Relaxed structures: In2AlAs2Sb

Biaxial strain was applied to In2AlAs2Sb in the (010) plane. Positive strain is tensile. Indices refer to the conventional cell of the ordered crystal (Imm2). On the tetragonal axes of the simpler crystal in which Al and In aren't told apart, (010) is of the type {100}. The atoms and the rest of the lattice relaxed, so that the only stress is the imposed one.

In2AlAs2Sb (Imm2), -2.4% biaxial strain in the (010) plane, relaxed in PBEsol (Quantum ESPRESSO):
{"group": "Imm2", "cell": {"a": 4.196, "b": 4.411, "c": 17.837}, "sites": [["Al", "2a", 0, 0, 0.3264], ["As", "2b", 0, 0.5, 0.0858], ["As", "2b", 0, 0.5, 0.7529], ["In", "2a", 0, 0, 0.006], ["In", "2a", 0, 0, 0.672], ["Sb", "2b", 0, 0.5, 0.4069]]}

In2AlAs2Sb (Imm2), -2.4% biaxial strain in the (010) plane, relaxed in PBE (CP2K):
{"group": "Imm2", "cell": {"a": 4.266, "b": 4.478, "c": 18.181}, "sites": [["Al", "2a", 0, 0, 0.3264], ["As", "2b", 0, 0.5, 0.0859], ["As", "2b", 0, 0.5, 0.7535], ["In", "2a", 0, 0, 0.0056], ["In", "2a", 0, 0, 0.672], ["Sb", "2b", 0, 0.5, 0.4066]]}

In2AlAs2Sb (Imm2), -1.2% biaxial strain in the (010) plane, relaxed in PBEsol (Quantum ESPRESSO):
{"group": "Imm2", "cell": {"a": 4.248, "b": 4.369, "c": 18.056}, "sites": [["Al", "2a", 0, 0, 0.3259], ["As", "2b", 0, 0.5, 0.0864], ["As", "2b", 0, 0.5, 0.7535], ["In", "2a", 0, 0, 0.0052], ["In", "2a", 0, 0, 0.6712], ["Sb", "2b", 0, 0.5, 0.4078]]}

In2AlAs2Sb (Imm2), -1.2% biaxial strain in the (010) plane, relaxed in PBE (CP2K):
{"group": "Imm2", "cell": {"a": 4.319, "b": 4.44, "c": 18.405}, "sites": [["Al", "2a", 0, 0, 0.326], ["As", "2b", 0, 0.5, 0.0865], ["As", "2b", 0, 0.5, 0.754], ["In", "2a", 0, 0, 0.0049], ["In", "2a", 0, 0, 0.6712], ["Sb", "2b", 0, 0.5, 0.4074]]}

In2AlAs2Sb (Imm2), +1.2% biaxial strain in the (010) plane, relaxed in PBEsol (Quantum ESPRESSO):
{"group": "Imm2", "cell": {"a": 4.296, "b": 4.351, "c": 18.495}, "sites": [["Al", "2a", 0, 0, 0.6748], ["As", "2b", 0, 0.5, 0.4125], ["As", "2b", 0, 0.5, 0.7456], ["In", "2a", 0, 0, 0.3301], ["In", "2a", 0, 0, 0.9962], ["Sb", "2b", 0, 0.5, 0.0908]]}

In2AlAs2Sb (Imm2), +1.2% biaxial strain in the (010) plane, relaxed in PBE (CP2K):
{"group": "Imm2", "cell": {"a": 4.374, "b": 4.423, "c": 18.852}, "sites": [["Al", "2a", 0, 0, 0.6746], ["As", "2b", 0, 0.5, 0.4126], ["As", "2b", 0, 0.5, 0.7452], ["In", "2a", 0, 0, 0.3299], ["In", "2a", 0, 0, 0.9963], ["Sb", "2b", 0, 0.5, 0.0914]]}

In2AlAs2Sb (Imm2), +2.4% biaxial strain in the (010) plane, relaxed in PBEsol (Quantum ESPRESSO):
{"group": "Imm2", "cell": {"a": 4.263, "b": 4.403, "c": 18.714}, "sites": [["Al", "2a", 0, 0, 0.6751], ["As", "2b", 0, 0.5, 0.4121], ["As", "2b", 0, 0.5, 0.7452], ["In", "2a", 0, 0, 0.3307], ["In", "2a", 0, 0, 0.9968], ["Sb", "2b", 0, 0.5, 0.0901]]}

In2AlAs2Sb (Imm2), +2.4% biaxial strain in the (010) plane, relaxed in PBE (CP2K):
{"group": "Imm2", "cell": {"a": 4.344, "b": 4.476, "c": 19.075}, "sites": [["Al", "2a", 0, 0, 0.6748], ["As", "2b", 0, 0.5, 0.4123], ["As", "2b", 0, 0.5, 0.7449], ["In", "2a", 0, 0, 0.3304], ["In", "2a", 0, 0, 0.9969], ["Sb", "2b", 0, 0.5, 0.0908]]}

In2AlAs2Sb (Imm2), +2.4% biaxial strain in the (010) plane, other dimensions held, relaxed in PBEsol (Quantum ESPRESSO):
{"group": "Imm2", "cell": {"a": 4.33, "b": 4.403, "c": 18.714}, "sites": [["Al", "2a", 0, 0, 0.6747], ["As", "2b", 0, 0.5, 0.4125], ["As", "2b", 0, 0.5, 0.7456], ["In", "2a", 0, 0, 0.3303], ["In", "2a", 0, 0, 0.9963], ["Sb", "2b", 0, 0.5, 0.0905]]}

In2AlAs2Sb (Imm2), +2.4% biaxial strain in the (010) plane, other dimensions held, relaxed in PBE (CP2K):
{"group": "Imm2", "cell": {"a": 4.405, "b": 4.476, "c": 19.075}, "sites": [["Al", "2a", 0, 0, 0.6745], ["As", "2b", 0, 0.5, 0.4126], ["As", "2b", 0, 0.5, 0.7452], ["In", "2a", 0, 0, 0.33], ["In", "2a", 0, 0, 0.9965], ["Sb", "2b", 0, 0.5, 0.0912]]}
